Relaxed structures: InGaSSe

One point defect at a time was put into InGaSSe: Ga vacancy; In interstitial; O interstitial. The perfect cell has 24 atoms. Its lattice was held, and the atoms relaxed.

InGaSSe (C2/m), relaxed in r2SCAN+D3(BJ):
{"group": "C2/m", "cell": {"a": 10.677, "b": 3.851, "c": 10.115, "beta": 108.95}, "sites": [["Ga", "4i", 0.1134, 0, 0.9812], ["In", "4i", 0.1063, 0, 0.4569], ["S", "4i", 0.1616, 0.5, 0.8652], ["Se", "4i", 0.1715, 0.5, 0.3184]]}

InGaSSe (C2/m), relaxed in rVV10:
{"group": "C2/m", "cell": {"a": 10.923, "b": 3.944, "c": 10.001, "beta": 109.12}, "sites": [["Ga", "4i", 0.1141, 0, 0.982], ["In", "4i", 0.1061, 0, 0.456], ["S", "4i", 0.1603, 0.5, 0.8609], ["Se", "4i", 0.1705, 0.5, 0.3131]]}

InGaSSe (C2/m), relaxed in r2SCAN+D3(BJ)-ATM:
{"group": "C2/m", "cell": {"a": 10.657, "b": 3.854, "c": 10.247, "beta": 108.72}, "sites": [["Ga", "4i", 0.1134, 0, 0.9809], ["In", "4i", 0.1065, 0, 0.4571], ["S", "4i", 0.1622, 0.5, 0.8667], ["Se", "4i", 0.1721, 0.5, 0.3204]]}

A neutral Ga vacancy in InGaSSe (C2/m), 24-atom cell, spin-polarized, relaxed in r2SCAN+D3(BJ):
23
Lattice="5.3386 -5.7761 -0.0368 5.3386 5.7761 -0.0368 -3.2186 0 9.5894" pbc="T T T"
Ga 4.11 -2.176 0.267
Ga 4.11 2.176 0.267
S 8.417 -1.888 1.264
S 3.371 0 1.289
S 8.417 1.888 1.264
Se 6.098 -3.848 2.988
Se 6.098 3.848 2.988
Se 6.149 0 3.051
In -0.42 0 4.26
In 4.972 -1.926 4.355
In 4.972 1.926 4.355
In 2.401 -1.956 5.143
In 2.401 1.956 5.143
In 7.768 0 5.207
Se 6.611 -1.923 6.505
Se 1.336 0 6.513
Se 6.611 1.923 6.505
S 4.351 -3.775 8.154
S 3.77 0 8.159
S 4.351 3.775 8.154
Ga -1.17 0 9.12
Ga 3.366 -1.912 9.489
Ga 3.366 1.912 9.489

A neutral Ga vacancy in InGaSSe (C2/m), 24-atom cell, spin-polarized, relaxed in rVV10:
23
Lattice="5.4615 -5.9157 -0.0135 5.4615 5.9157 -0.0135 -3.2517 0 9.4574" pbc="T T T"
Ga 4.218 -2.228 0.29
Ga 4.218 2.228 0.29
S 8.633 -1.926 1.32
S 8.633 1.926 1.32
S 3.453 0 1.357
Se 6.246 -3.942 2.904
Se 6.246 3.942 2.904
Se 6.319 0 2.994
In -0.419 0 4.18
In 5.104 -1.974 4.304
In 5.104 1.974 4.304
In 2.472 -2.007 5.071
In 2.472 2.007 5.071
In 7.965 0 5.209
Se 1.375 0 6.445
Se 6.774 -1.981 6.502
Se 6.774 1.981 6.502
S 3.93 0 8.039
S 4.477 -3.89 8.055
S 4.477 3.89 8.055
Ga -1.193 0 9.058
Ga 3.505 -1.941 9.395
Ga 3.505 1.941 9.395

A neutral Ga vacancy in InGaSSe (C2/m), 24-atom cell, spin-polarized, relaxed in r2SCAN+D3(BJ)-ATM:
23
Lattice="5.3285 -5.7804 -0.0397 5.3285 5.7804 -0.0397 -3.2168 0 9.7287" pbc="T T T"
Ga 4.1 -2.18 0.266
Ga 4.1 2.18 0.266
S 8.389 -1.9 1.267
S 3.365 0 1.283
S 8.389 1.9 1.267
Se 0.754 -1.926 3.093
Se 6.137 0 3.111
Se 0.754 1.926 3.093
In -0.411 0 4.348
In 4.963 -1.927 4.415
In 4.963 1.927 4.415
In 2.395 -1.956 5.218
In 2.395 1.956 5.218
In 7.749 0 5.277
Se 6.597 -1.926 6.574
Se 1.334 0 6.594
Se 6.597 1.926 6.574
S 4.345 -3.777 8.277
S 3.756 0 8.293
S 4.345 3.777 8.277
Ga -1.16 0 9.242
Ga 3.353 -1.918 9.618
Ga 3.353 1.918 9.618

A neutral In interstitial in InGaSSe (C2/m), 24-atom cell, relaxed in r2SCAN+D3(BJ):
25
Lattice="5.3386 -5.7761 -0.0368 5.3386 5.7761 -0.0368 -3.2186 0 9.5894" pbc="T T T"
S 2.955 0.106 1
S 8.293 1.974 0.963
S 3.964 3.928 1.037
Ga 7.087 -1.848 1.616
Se 6.025 -3.786 2.936
Se 6.025 0.089 2.936
Se 0.991 -1.848 3.064
In 4.882 -1.848 4.308
In -0.442 -0.061 4.291
In 4.897 2.141 4.254
In 7.689 0.072 5.088
In 2.351 2.007 5.125
In 2.413 -1.848 5.261
Se 6.507 -1.848 6.39
Se 1.164 0.091 6.446
Se 6.502 1.988 6.409
S 4.251 -3.794 7.889
S 4.251 0.098 7.889
S 3.916 3.928 7.926
In 2.893 -1.848 8.842
Ga 3.242 1.9 9.03
Ga -2.097 0.18 9.067
Ga 6.119 0.2 9.342
Ga 0.392 -1.848 9.369
Ga 0.78 1.879 9.379

A neutral In interstitial in InGaSSe (C2/m), 24-atom cell, relaxed in rVV10:
25
Lattice="5.4615 -5.9157 -0.0135 5.4615 5.9157 -0.0135 -3.2517 0 9.4574" pbc="T T T"
S 3.036 0.122 1.093
S 8.497 2.008 1.079
S 4.025 4.023 1.101
Ga 7.205 -1.893 1.531
Se 6.161 -3.878 2.88
Se 1.036 -1.893 2.941
Se 6.161 0.092 2.88
In -0.445 -0.064 4.193
In 5.016 2.193 4.18
In 5.025 -1.893 4.299
In 7.88 0.092 5.078
In 2.419 2.037 5.092
In 2.478 -1.893 5.152
Se 6.697 -1.893 6.405
Se 1.206 0.067 6.407
Se 6.668 2.063 6.394
S 4.416 -3.926 7.769
S 4.416 0.14 7.769
S 4.065 4.023 7.851
In 2.973 -1.893 8.581
Ga -2.084 0.178 8.984
Ga 3.378 1.952 8.971
Ga 0.449 -1.893 9.324
Ga 6.314 0.213 9.287
Ga 0.852 1.917 9.3

A neutral In interstitial in InGaSSe (C2/m), 24-atom cell, relaxed in r2SCAN+D3(BJ)-ATM:
25
Lattice="5.3285 -5.7804 -0.0397 5.3285 5.7804 -0.0397 -3.2168 0 9.7287" pbc="T T T"
S 2.945 0.099 0.993
S 8.273 1.982 0.953
S 3.947 3.931 1.054
Ga 7.049 -1.85 1.62
Se 6.03 -3.782 2.99
Se 6.03 0.082 2.99
Se 0.978 -1.85 3.128
In 4.896 2.129 4.321
In 4.874 -1.85 4.36
In -0.432 -0.048 4.36
In 7.679 0.064 5.165
In 2.35 2.016 5.205
In 2.407 -1.85 5.328
Se 6.481 -1.85 6.461
Se 1.169 0.094 6.523
Se 6.498 1.987 6.483
S 4.241 -3.796 8.018
S 4.241 0.097 8.018
S 3.894 3.931 8.045
In 2.88 -1.85 8.967
Ga -2.101 0.18 9.193
Ga 3.228 1.901 9.154
Ga 0.381 -1.85 9.49
Ga 6.098 0.196 9.485
Ga 0.77 1.885 9.525

A neutral O interstitial in InGaSSe (C2/m), 24-atom cell, relaxed in r2SCAN+D3(BJ):
25
Lattice="5.3386 -5.7761 -0.0368 5.3386 5.7761 -0.0368 -3.2186 0 9.5894" pbc="T T T"
Ga 1.37 0.02 -0.003
Ga 4.042 -1.957 0.227
Ga 4.042 1.996 0.227
Ga 9.622 0.02 0.38
S 8.45 -1.847 1.26
S 8.45 1.886 1.26
S 3.258 0.02 1.376
Se 6.105 -3.832 2.967
Se 0.767 -1.905 3.004
Se 6.181 0.02 3.024
In 5.018 -1.892 4.342
In -0.385 0.02 4.335
In 5.018 1.932 4.342
In 2.448 -1.872 5.109
In 2.448 1.911 5.109
In 7.786 0.02 5.197
Se 1.346 -3.768 6.489
Se 1.257 0.02 6.461
Se 1.346 3.807 6.489
S 3.97 0.02 8.123
S 4.271 -3.846 8.337
O 5.565 0.02 8.292
S -1.068 -1.891 8.374
Ga 3.324 -1.938 9.416
Ga 3.324 1.977 9.416

A neutral O interstitial in InGaSSe (C2/m), 24-atom cell, relaxed in rVV10:
25
Lattice="5.4615 -5.9157 -0.0135 5.4615 5.9157 -0.0135 -3.2517 0 9.4574" pbc="T T T"
Ga 4.127 -2.003 0.229
Ga 4.127 2.043 0.229
Ga 9.832 0.02 0.409
S 8.649 -1.89 1.319
S 8.649 1.93 1.319
S 3.321 0.02 1.403
Se 6.268 -3.918 2.918
Se 0.806 -1.958 2.932
Se 6.342 0.02 2.974
In 5.16 -1.934 4.324
In -0.369 0.02 4.276
In 5.16 1.974 4.324
In 2.533 -1.916 5.068
In 2.533 1.956 5.068
In 7.994 0.02 5.184
Se 1.312 0.02 6.446
Se 1.419 -3.853 6.474
Se 1.419 3.893 6.474
S 4.084 0.02 7.989
S 4.404 -3.937 8.206
O 5.711 0.02 8.153
S 4.404 3.977 8.206
Ga 3.44 -1.99 9.323
Ga 3.44 2.03 9.323
Ga -1.858 0.02 9.449

A neutral O interstitial in InGaSSe (C2/m), 24-atom cell, relaxed in r2SCAN+D3(BJ)-ATM:
25
Lattice="5.3285 -5.7804 -0.0397 5.3285 5.7804 -0.0397 -3.2168 0 9.7287" pbc="T T T"
Ga 1.37 0.02 -0.001
Ga 4.035 -1.958 0.231
Ga 4.035 1.997 0.231
Ga 9.604 0.02 0.381
S 8.432 -1.848 1.259
S 8.432 1.887 1.259
S 3.256 0.02 1.381
Se 6.091 -3.836 3.025
Se 0.762 -1.905 3.064
Se 6.168 0.02 3.082
In 5.005 -1.895 4.398
In -0.386 0.02 4.399
In 5.005 1.934 4.398
In 2.436 -1.877 5.181
In 2.436 1.916 5.181
In 7.766 0.02 5.265
Se 6.662 -1.968 6.522
Se 1.253 0.02 6.533
Se 1.334 -3.774 6.562
S 3.965 0.02 8.253
O 5.561 0.02 8.424
S 4.26 -3.851 8.471
S -1.068 -1.89 8.511
Ga 3.316 -1.939 9.546
Ga 3.316 1.978 9.546
